TiRhAl2 (R-3m)

TiRhAl2 was modelled from TiCoAl2 (R-3m; itself made from Al by substitution) by replacing Co by Rh.

Structure relaxed by PBE in the program VASP. Relaxed separately: the machine-learned potential PET-OMat-S.

Computing times, on virtual CPUs of a shared server
Method | k-points | One run
PBE (VASP) | 15×15×15 | 1.9 min on 4 CPUs
SCAN (VASP) | 15×15×15 | 5.3 min on 4 CPUs
PET-OMat-S | n/a | 1 s on 1 CPU
One run is the wall time to compute the 4-atom cell from scratch, at fixed geometry with those k-points, plus any analysis of its bands, orbitals and charges, which differs between methods.

The plasma energy is the unscreened one, from the bands' slopes on the Fermi surface, which was sampled on a fine grid of its own, and not on the k-mesh. It is not the plasmon's energy, which is shifted by transitions between bands. Among metals that have been measured, Drude fits to optical data mostly come within 10% of such values for simple and noble metals. They are up to about 40% lower for transition metals and their compounds, and lower still for strongly correlated ones. The mean over directions is a root mean square. The product ρλ of resistivity and mean free path follows from the Fermi surface alone, which was sampled on a fine grid of its own, and not on the k-mesh. It assumes one mean free path λ for all electrons, and gives neither ρ nor λ by itself. The smaller it is, the less resistivity a thin film's or wire's surfaces add. As a guide to real films it is rough: among metals that have been measured, fits to resistivity against thickness match it for some, and are larger for most, at times tenfold. The mean over directions is a harmonic one.

Trigonal, R-3m (No. 166, hexagonal axes), with a = 2.897 Å, c = 25.722 Å
Al 6c (0, 0, 0.2432)
Ti 3a (0, 0, 0)
Rh 3b (0, 0, 1/2)

Formation energy (eV/atom): PBE gives −0.426, PET-OMat-S gives −0.444
Volume per atom (Å³): PBE gives 15.58, PET-OMat-S gives 15.49
Drude plasma energy (mean over directions), in eV: PBE gives 4.46
Resistivity times mean free path, ρλ (mean over directions), in 10⁻¹⁶ Ω m²: PBE gives 9.04

It has no band gap in PBE, and the states at the Fermi level are mainly Ti d and Rh d.

At 0 K, PET-OMat-S finds no imaginary vibration in a supercell of 64 atoms.